Tetragonal RhCo2Ni from first principles

RhCo2Ni was derived from IrCo2Ni (P4/mmm; itself made from Co by substitution) by replacing Ir by Rh.

PBEsol: plane-wave DFT (VASP), gave the structure
PET-OMat-S: machine-learned potential, relaxed for itself
r2SCAN: meta-GGA DFT (VASP), at the PBEsol geometry

Computing times, on virtual CPUs of a shared server
Method | k-points | One run
PBEsol (VASP) | 14×14×5 | 4 min on 1 CPU
r2SCAN (VASP) | 14×14×5 | 10 min on 2 CPUs
PET-OMat-S | n/a | under 1 s on 1 CPU
One run is the wall time to compute the 4-atom cell from scratch, at fixed geometry with those k-points, plus any analysis of its bands, orbitals and charges, which differs between methods.

The plasma energy is the unscreened one, from the bands' slopes on the Fermi surface, which was sampled on a fine grid of its own, and not on the k-mesh. It is not the plasmon's energy, which is shifted by transitions between bands. Among metals that have been measured, Drude fits to optical data mostly come within 10% of such values for simple and noble metals. They are up to about 40% lower for transition metals and their compounds, and lower still for strongly correlated ones. The mean over directions is a root mean square. Bulk RhCo2Ni was computed with parallel spins. At its relaxed geometry under PBEsol, one antiparallel start ends within 15 meV per magnetic atom, so the true order is left open.

{"space_group": "P4/mmm (No. 123)", "abc_angstrom": [2.539, 2.539, 7.039], "angles": [90, 90, 90], "sites": [["Co", "2g", 0, 0, 0.2381], ["Ni", "1c", 0.5, 0.5, 0], ["Rh", "1d", 0.5, 0.5, 0.5]]}

At 0 K, PET-OMat-S finds no imaginary vibration in a supercell of 64 atoms. In PBEsol it is unstable against its elements.

Property | Method and value
Formation energy (eV/atom) | PBEsol gives 0.073, PET-OMat-S gives 0.056
Spin moment per atom (μB) | PBEsol gives 1.17, r2SCAN gives 1.37
Volume per atom (Å³) | PBEsol gives 11.35, PET-OMat-S gives 11.75
Drude plasma energy (mean over directions), in eV | PBEsol gives 6.20

It has no band gap in PBEsol, and the states at the Fermi level are mainly Co d and Rh d.